Relaxed structures: Ti2Ir2Co2ZnAl

One point defect at a time was put into Ti2Ir2Co2ZnAl: Al-on-Ti antisite (site 1 of 2); Zn-on-Ti antisite (site 1 of 2). The perfect cell has 32 atoms. Its lattice was held, and the atoms relaxed.

A neutral Al-on-Ti antisite (site 1 of 2) in Ti2Ir2Co2ZnAl (P-4m2), 32-atom cell, spin-polarized, relaxed in r2SCAN:
{"group": "I-4m2", "cell": {"a": 8.453, "c": 11.957}, "sites": [["Al", "2a", 0, 0, 0], ["Al", "2b", 0, 0, 0.5], ["Al", "2c", 0, 0.5, 0.25], ["Al", "4f", 0, 0.5, 0.0007], ["Co", "8i", 0, 0.2512, 0.1258], ["Co", "8i", 0, 0.2515, 0.6255], ["Ir", "8i", 0, 0.2502, 0.8777], ["Ir", "8i", 0, 0.2512, 0.3767], ["Ti", "2d", 0, 0.5, 0.75], ["Ti", "4e", 0, 0, 0.2501], ["Ti", "8g", 0.2497, 0.2497, 0.5], ["Zn", "8h", 0.2493, 0.2507, 0.75]]}

A neutral Al-on-Ti antisite (site 1 of 2) in Ti2Ir2Co2ZnAl (P-4m2), 32-atom cell, spin-polarized, relaxed in PBEsol:
{"group": "I-4m2", "cell": {"a": 8.392, "c": 11.855}, "sites": [["Al", "2a", 0, 0, 0], ["Al", "2c", 0, 0.5, 0.25], ["Al", "2d", 0, 0.5, 0.75], ["Al", "4e", 0, 0, 0.2495], ["Co", "8i", 0, 0.2485, 0.6249], ["Co", "8i", 0, 0.2493, 0.1249], ["Ir", "8i", 0, 0.2485, 0.874], ["Ir", "8i", 0, 0.2497, 0.3728], ["Ti", "2b", 0, 0, 0.5], ["Ti", "4f", 0, 0.5, 0.0002], ["Ti", "8h", 0.2499, 0.2501, 0.75], ["Zn", "8g", 0.2491, 0.2491, 0.5]]}

A neutral Zn-on-Ti antisite (site 1 of 2) in Ti2Ir2Co2ZnAl (P-4m2), 32-atom cell, spin-polarized, relaxed in r2SCAN:
{"group": "I-4m2", "cell": {"a": 8.453, "c": 11.957}, "sites": [["Al", "2c", 0, 0.5, 0.25], ["Al", "2d", 0, 0.5, 0.75], ["Al", "4e", 0, 0, 0.2489], ["Co", "8i", 0, 0.2475, 0.3761], ["Co", "8i", 0, 0.2499, 0.8757], ["Ir", "8i", 0, 0.2495, 0.6275], ["Ir", "8i", 0, 0.251, 0.1276], ["Ti", "2b", 0, 0, 0.5], ["Ti", "4f", 0, 0.5, 0.5002], ["Ti", "8h", 0.2497, 0.2503, 0.25], ["Zn", "2a", 0, 0, 0], ["Zn", "8g", 0.25, 0.25, 0]]}

A neutral Zn-on-Ti antisite (site 1 of 2) in Ti2Ir2Co2ZnAl (P-4m2), 32-atom cell, spin-polarized, relaxed in PBEsol:
{"group": "I-4m2", "cell": {"a": 8.392, "c": 11.855}, "sites": [["Al", "2c", 0, 0.5, 0.25], ["Al", "2d", 0, 0.5, 0.75], ["Al", "4e", 0, 0, 0.2485], ["Co", "8i", 0, 0.2476, 0.6246], ["Co", "8i", 0, 0.2511, 0.1258], ["Ir", "8i", 0, 0.2493, 0.3731], ["Ir", "8i", 0, 0.2507, 0.8729], ["Ti", "2b", 0, 0, 0.5], ["Ti", "4f", 0, 0.5, 0.0003], ["Ti", "8h", 0.25, 0.25, 0.75], ["Zn", "2a", 0, 0, 0], ["Zn", "8g", 0.2498, 0.2498, 0]]}

A neutral Zn-on-Ti antisite (site 1 of 2) in Ti2Ir2Co2ZnAl (P-4m2), 32-atom cell, spin-polarized, relaxed in r2SCAN+rVV10:
{"group": "I-4m2", "cell": {"a": 8.428, "c": 11.921}, "sites": [["Al", "2c", 0, 0.5, 0.25], ["Al", "2d", 0, 0.5, 0.75], ["Al", "4e", 0, 0, 0.2488], ["Co", "8i", 0, 0.2476, 0.3761], ["Co", "8i", 0, 0.2499, 0.8757], ["Ir", "8i", 0, 0.2494, 0.6273], ["Ir", "8i", 0, 0.2509, 0.1274], ["Ti", "2b", 0, 0, 0.5], ["Ti", "4f", 0, 0.5, 0.5002], ["Ti", "8h", 0.2497, 0.2503, 0.25], ["Zn", "2a", 0, 0, 0], ["Zn", "8g", 0.25, 0.25, 0]]}
